Monoclinic Cu2Sn2PBi3 from first principles

Cu2Sn2PBi3 was modelled from Cu2Sn2PAs3 (C2) by replacing As by Bi.

The geometry is from r2SCAN (VASP, 500 eV cutoff) under symmetry constraints. Values from PBEsol (VASP) and the machine-learned potential PET-OMat-S follow a separate relaxation.

Computing times, on virtual CPUs of a shared Intel Xeon server
Method | k-points | One run
r2SCAN (VASP) | 8×8×8 | not given
r2SCAN (GPAW) | 8×8×8 | 12 min on 8 CPUs
PBEsol (VASP) | 8×8×8 | not given
MS-PBEl (VASP) | 8×8×8 | not given
HSE06 (VASP) | 4×4×4 | not given
PET-OMat-S | n/a | under 1 s on 1 CPU
One run is the wall time to compute the 8-atom cell from scratch, at fixed geometry with those k-points, plus any analysis of its bands, orbitals and charges, which differs between methods.

The formation energy's elemental references include orthorhombic P.

The crystal is monoclinic, C2 (No. 5), with a = 12.683 Å, b = 6.548 Å, c = 5.865 Å, β = 108.9°. Its sites are P 2b (0, 0.221, 1/2); Cu 4c (0.1067, 0.037, 0.804); Bi 2a (0, 0.765, 0), 4c (0.2637, 0.208, 0.177); Sn 4c (0.1271, 0.471, 0.381).

Property | r2SCAN | PBEsol | PET-OMat-S
Formation energy (eV/atom) | 0.116 | 0.137 | 0.127
Volume per atom (Å³) | 28.80 | 28.11 | 29.43
Bulk modulus (GPa) | n/a | n/a | 41

It has no band gap in r2SCAN.

At 0 K, PET-OMat-S finds no imaginary vibration in a supercell of 64 atoms. In r2SCAN it is unstable against its elements.